Computed properties of HfWNb2C4 (Pmmm)

This crystal was built from HfWTi2C4 (Pmmm; itself made from HfZrC2 by substitution) by replacing Ti by Nb.

r2SCAN: meta-GGA DFT (our DFT code), gave the structure
HSE06: hybrid DFT (our DFT code), relaxed for itself
PBEsol: plane-wave DFT (our DFT code), relaxed for itself

Computing times, on virtual CPUs of a shared AMD EPYC server
Method | k-points | One run
r2SCAN (our DFT code) | 12×8×6 | 72 s on 1 CPU
r2SCAN (VASP) | 12×8×6 | not given
PBEsol (our DFT code) | 12×8×6 | 45 s on 1 CPU
r2SCAN+SOC (our DFT code) | 12×8×6 | 78 s on 2 CPUs
HSE06 (our DFT code) | 10×7×5 | 53 s on 4 CPUs
PBEsol+DMFT (w2dynamics) | 12×8×6 | not given
One run is the wall time to compute the 8-atom cell from scratch, at fixed geometry with those k-points, plus any analysis of its bands, orbitals and charges, which differs between methods. DMFT's k-points and times are for primitive cells, which can have fewer atoms, and one run covers its bands and all the iterations of its loop.

A machine-learned potential finds that this structure, once disturbed, distorts and gains at least 8 meV per atom. The formation energy's elemental references include diamond-cubic C. HSE06 tends to make a metal's bands too wide and its moments too large, so a GGA is often nearer to measurement. The density of states is a broadened average over interpolated bands, and can be 20% or more from the value at the Fermi level itself.

The crystal is orthorhombic (Pmmm). Its primitive cell in fractional coordinates:
a, b, c = 3.169, 4.479, 6.349 Å; α, β, γ = 90°, 90°, 90°
C 0 0.5 0
C 0.5 0 0.2425
C 0 0.5 0.5
C 0.5 0 0.7575
Nb 0.5 0.5 0.2448
Nb 0.5 0.5 0.7552
Hf 0 0 0.5
W 0 0 0

Property | Method and value
Formation energy (eV/atom) | r2SCAN gives −0.599, HSE06 gives −0.569, PBEsol gives −0.550
Volume per atom (Å³) | r2SCAN gives 11.26, HSE06 gives 11.10, PBEsol gives 11.05
Bulk modulus (GPa) | PBEsol gives 319
Density of states at E_F (states/eV per atom) | r2SCAN gives 0.32, HSE06 gives 0.25, PBEsol gives 0.33
Shear modulus (GPa) | PBEsol gives 212
Debye temperature from elasticity (K) | PBEsol gives 644

It has no band gap in r2SCAN, and the states at the Fermi level are mainly Nb d and W d. It has none in HSE06 either. Dynamical mean-field theory (PBEsol+DMFT in w2dynamics; U = 3 eV and J = 0.48 eV on Nb d) describes the paramagnet at 600 K. Such results depend on U and J. The paramagnet is a Fermi liquid. It has a mass enhancement of 1.0 and no large unscreened d moment.

At 0 K, PBEsol finds no imaginary vibration at the zone centre, though the machine-learned potential PET-OMat-S finds it unstable, with imaginary vibration in a supercell of 32 atoms (down to 114i cm⁻¹).